Relaxed structures: SrMg6Ga2

One point defect at a time was put into SrMg6Ga2: Mg vacancy (site 3 of 3); Sr vacancy. The perfect cell has 36 atoms. Its lattice was held, and the atoms relaxed.

SrMg6Ga2 (P4/mmm), relaxed in r2SCAN:
{"group": "P4/mmm", "cell": {"a": 4.573, "c": 10.095}, "sites": [["Ga", "2h", 0.5, 0.5, 0.1255], ["Mg", "1b", 0, 0, 0.5], ["Mg", "1d", 0.5, 0.5, 0.5], ["Mg", "4i", 0, 0.5, 0.2827], ["Sr", "1a", 0, 0, 0]]}

SrMg6Ga2 (P4/mmm), relaxed in PBEsol:
{"group": "P4/mmm", "cell": {"a": 4.537, "c": 10.124}, "sites": [["Ga", "2h", 0.5, 0.5, 0.1238], ["Mg", "1b", 0, 0, 0.5], ["Mg", "1d", 0.5, 0.5, 0.5], ["Mg", "4i", 0, 0.5, 0.2816], ["Sr", "1a", 0, 0, 0]]}

A neutral Mg vacancy (site 3 of 3) in SrMg6Ga2 (P4/mmm), 36-atom cell, relaxed in r2SCAN:
{"group": "Imm2", "cell": {"a": 9.146, "b": 9.146, "c": 20.191}, "sites": [["Ga", "4d", 0, 0.2486, 0.315], ["Ga", "4d", 0, 0.2494, 0.189], ["Ga", "4d", 0, 0.2507, 0.8116], ["Ga", "4d", 0, 0.251, 0.6869], ["Mg", "2a", 0, 0, 0.1097], ["Mg", "2a", 0, 0, 0.6077], ["Mg", "2a", 0, 0, 0.8914], ["Mg", "2b", 0, 0.5, 0.1101], ["Mg", "2b", 0, 0.5, 0.3928], ["Mg", "2b", 0, 0.5, 0.6075], ["Mg", "2b", 0, 0.5, 0.8917], ["Mg", "4c", 0.2498, 0.5, 0.9993], ["Mg", "4c", 0.25, 0.5, 0.4999], ["Mg", "4d", 0, 0.2428, 0.4964], ["Mg", "4d", 0, 0.2508, 0.0006], ["Mg", "8e", 0.248, 0.2494, 0.8911], ["Mg", "8e", 0.2496, 0.25, 0.6087], ["Sr", "4c", 0.2479, 0, 0.2515], ["Sr", "4c", 0.2489, 0, 0.7496]]}

A neutral Mg vacancy (site 3 of 3) in SrMg6Ga2 (P4/mmm), 36-atom cell, relaxed in PBEsol:
{"group": "Imm2", "cell": {"a": 9.073, "b": 9.073, "c": 20.248}, "sites": [["Ga", "4d", 0, 0.2427, 0.315], ["Ga", "4d", 0, 0.2499, 0.1901], ["Ga", "4d", 0, 0.2505, 0.8107], ["Ga", "4d", 0, 0.251, 0.6874], ["Mg", "2a", 0, 0, 0.1103], ["Mg", "2a", 0, 0, 0.6081], ["Mg", "2a", 0, 0, 0.8908], ["Mg", "2b", 0, 0.5, 0.1107], ["Mg", "2b", 0, 0.5, 0.3911], ["Mg", "2b", 0, 0.5, 0.6078], ["Mg", "2b", 0, 0.5, 0.8912], ["Mg", "4c", 0.2496, 0.5, 0.4997], ["Mg", "4c", 0.2499, 0.5, 0.9995], ["Mg", "4d", 0, 0.243, 0.4962], ["Mg", "4d", 0, 0.2506, 0.0008], ["Mg", "8e", 0.2481, 0.2511, 0.8906], ["Mg", "8e", 0.2499, 0.2498, 0.1093], ["Sr", "4c", 0.249, 0, 0.7497], ["Sr", "4c", 0.2491, 0, 0.251]]}

A neutral Sr vacancy in SrMg6Ga2 (P4/mmm), 36-atom cell, relaxed in r2SCAN:
{"group": "I4/mmm", "cell": {"a": 9.146, "c": 20.191}, "sites": [["Ga", "16m", 0.2474, 0.2474, 0.4378], ["Mg", "4d", 0, 0.5, 0.25], ["Mg", "4e", 0, 0, 0.2499], ["Mg", "8f", 0.25, 0.25, 0.25], ["Mg", "16n", 0, 0.2453, 0.1377], ["Mg", "16n", 0, 0.2514, 0.3583], ["Sr", "2b", 0, 0, 0.5], ["Sr", "4c", 0, 0.5, 0]]}

A neutral Sr vacancy in SrMg6Ga2 (P4/mmm), 36-atom cell, relaxed in PBEsol:
{"group": "I4/mmm", "cell": {"a": 9.073, "c": 20.248}, "sites": [["Ga", "16m", 0.2473, 0.2473, 0.4385], ["Mg", "4d", 0, 0.5, 0.25], ["Mg", "4e", 0, 0, 0.2497], ["Mg", "8f", 0.25, 0.25, 0.25], ["Mg", "16n", 0, 0.2459, 0.1375], ["Mg", "16n", 0, 0.2514, 0.3585], ["Sr", "2b", 0, 0, 0.5], ["Sr", "4c", 0, 0.5, 0]]}
